Crystal record: FeCoPd2AsP (I212121)

This crystal was modelled from FeCoPd2P2 (P-4m2) by replacing 50% of the P by As in an ordered pattern.

How was it computed?
Our DFT code relaxed the cell in r2SCAN, with our DFT code's soft PAW datasets, plane waves to 500 eV, Gaussian smearing of 0.1 eV. A copy was also relaxed with the hybrid HSE06 (our DFT code) and PBEsol (our DFT code).

Computing times, on virtual CPUs of a shared AMD EPYC server
Method | k-points | One run
r2SCAN (our DFT code) | 7×7×7 | 3.1 min on 1 CPU
PBEsol (our DFT code) | 7×7×7 | 2.1 min on 1 CPU
OFR2 (VASP) | 7×7×7 | not given
r2SCAN (our DFT code, second run) | 7×7×7 | 2.3 min on 1 CPU
HSE06 (our DFT code) | 7×7×7 | 2.9 min on 12 CPUs
HSE06 (VASP) | 6×6×6 | not given
One run is the wall time to compute the 12-atom cell from scratch, at fixed geometry with those k-points, plus any analysis of its bands, orbitals and charges, which differs between methods. HSE06 (VASP) takes its exact exchange from every second k-point along each axis.

The properties listed below are for a state with no moment on Co or Fe. The formation energy's elemental references include orthorhombic P. HSE06 tends to make a metal's bands too wide and its moments too large, so a GGA is often nearer to measurement. The density of states is a broadened average over interpolated bands, and can be 20% or more from the value at the Fermi level itself.

Where are the atoms?
The crystal is orthorhombic (I212121). Its primitive cell in extended XYZ format, in Å:
12
Lattice="-3.6724 3.6724 0 -3.6448 -3.6448 0 3.6586 -0.0138 5.9147" pbc="T T T"
P -0.007 1.829 4.677
P -5.488 0.021 1.237
As 0.007 -1.829 4.579
As -1.829 0.007 1.335
Fe -3.647 3.647 0
Fe -3.684 0.039 0
Co -5.471 1.826 0
Co -1.86 1.86 0
Pd -3.652 -1.816 2.353
Pd -3.665 1.843 2.181
Pd 1.829 -0.007 3.562
Pd -1.829 0.007 3.734

What does the calculation predict?
Method | Formation energy (eV/atom) | Volume per atom (Å³) | Bulk modulus (GPa) | Density of states within 0.4 eV of E_F (states/eV per atom)
r2SCAN | −0.321 | 13.19 | 176 | 0.66
HSE06 | −0.212 | 12.91 | n/a | 0.37
PBEsol | −0.488 | 12.89 | 195 | 0.77

It has no band gap in r2SCAN, and the states at the Fermi level are mainly Fe d, Co d and Pd d. It has none in HSE06 either.

What is known of its stability?
At 0 K, PBEsol finds no imaginary vibration at the zone centre. Its r2SCAN energy of mixing from FeCoPd2P2 and FeCoPd2As2 in the P-4m2 structure is +28 meV/atom.